Relaxed structures: Bi4SeTe5

Films of Bi4SeTe5 with (010) faces were cut to different thicknesses. Each has the bulk's composition, and bare surfaces. Indices refer to the conventional cell of the ordered crystal (C2/m). The in-plane lattice was held at the bulk's, and all atoms relaxed.

Bi4SeTe5 (C2/m), relaxed in PBEsol:
{"group": "C2/m", "cell": {"a": 19.031, "b": 4.338, "c": 8.512, "beta": 104.22}, "sites": [["Bi", "4i", 0.0153, 0.5, 0.7552], ["Bi", "4i", 0.1719, 0, 0.5798], ["Se", "2c", 0, 0, 0.5], ["Te", "2a", 0, 0, 0], ["Te", "4i", 0.1671, 0.5, 0.3134], ["Te", "4i", 0.172, 0.5, 0.8476]]}

The (010) surface of Bi4SeTe5 (C2/m), 4.3 Å film, relaxed in PBEsol:
20
Lattice="18.8416 -0.0007 0 -1.732 8.3337 0 0 0 15.1688" pbc="T T F"
Te 8.555 4.167 5.228
Se 9.421 0 5.631
Te 15.479 1.455 6.529
Te 1.631 6.878 6.529
Bi 12.594 0.768 6.584
Bi 4.516 7.565 6.584
Te 2.529 2.447 7.226
Te 14.581 5.886 7.226
Bi 8.868 2.155 7.271
Bi 8.242 6.178 7.271
Te 6.026 1.72 7.943
Bi -0.313 2.012 7.898
Bi 17.423 6.321 7.898
Te 11.084 6.613 7.943
Te 11.918 2.711 8.639
Bi 14.803 3.398 8.585
Bi 2.307 4.935 8.585
Te 5.192 5.622 8.639
Se -0.866 4.167 9.537
Te 0 0 9.941

The (010) surface of Bi4SeTe5 (C2/m), 6.5 Å film, relaxed in PBEsol:
30
Lattice="18.8416 -0.0007 0 -1.732 8.3337 0 0 0 17.3376" pbc="T T F"
Te 14.863 2.383 5.528
Te 2.246 5.95 5.528
Bi 18.203 2.39 6.407
Te 2.256 3.295 6.402
Te 14.854 5.038 6.402
Bi -1.094 5.943 6.407
Se 9.421 0 6.538
Te 8.555 4.167 6.506
Bi 12.109 0.97 6.598
Bi 5.001 7.363 6.598
Te 0 0 8.669
Te 5.706 0.848 8.669
Bi 8.685 2.145 8.669
Te 11.657 3.018 8.669
Bi 15.216 3.08 8.669
Se -0.866 4.167 8.669
Bi 1.894 5.253 8.669
Te 5.453 5.315 8.669
Bi 8.424 6.188 8.669
Te 11.404 7.485 8.669
Bi 12.109 0.97 10.739
Bi 5.001 7.363 10.739
Se 9.421 0 10.799
Te 8.555 4.167 10.831
Bi 18.203 2.39 10.93
Te 2.256 3.295 10.935
Te 14.854 5.038 10.935
Bi -1.094 5.943 10.93
Te 14.863 2.383 11.81
Te 2.246 5.95 11.81

The (010) surface of Bi4SeTe5 (C2/m), 8.7 Å film, relaxed in PBEsol:
40
Lattice="18.8416 -0.0007 0 -1.732 8.3337 0 0 0 19.5064" pbc="T T F"
Te 8.555 4.167 6.049
Se 9.421 0 6.321
Te 15.37 1.575 6.274
Te 1.739 6.758 6.274
Te 2.44 2.567 6.457
Te 14.669 5.766 6.457
Bi 12.597 0.809 6.718
Bi 4.513 7.524 6.718
Bi -0.304 2.123 7.045
Bi 17.413 6.21 7.045
Bi 8.731 2.079 8.051
Bi 8.379 6.254 8.051
Te 5.835 1.423 8.517
Bi 14.847 3.565 8.468
Bi 2.262 4.768 8.468
Te 11.275 6.91 8.517
Te 11.93 2.852 8.716
Te 5.18 5.481 8.716
Se -0.866 4.167 8.873
Te 0 0 9.067
Te 8.555 4.167 10.439
Se 9.421 0 10.633
Te 15.466 1.314 10.79
Te 1.643 7.019 10.79
Bi 12.549 0.6 11.038
Te 2.72 2.744 10.99
Te 14.39 5.589 10.99
Bi 4.561 7.733 11.038
Bi -0.176 2.087 11.456
Bi 17.286 6.246 11.456
Bi 8.859 2.044 12.461
Bi 8.251 6.289 12.461
Bi 14.8 3.357 12.788
Bi 2.31 4.976 12.788
Te 6.115 1.6 13.05
Te 10.995 6.733 13.05
Te 12.026 2.591 13.233
Se -0.866 4.167 13.186
Te 5.084 5.742 13.233
Te 0 0 13.457
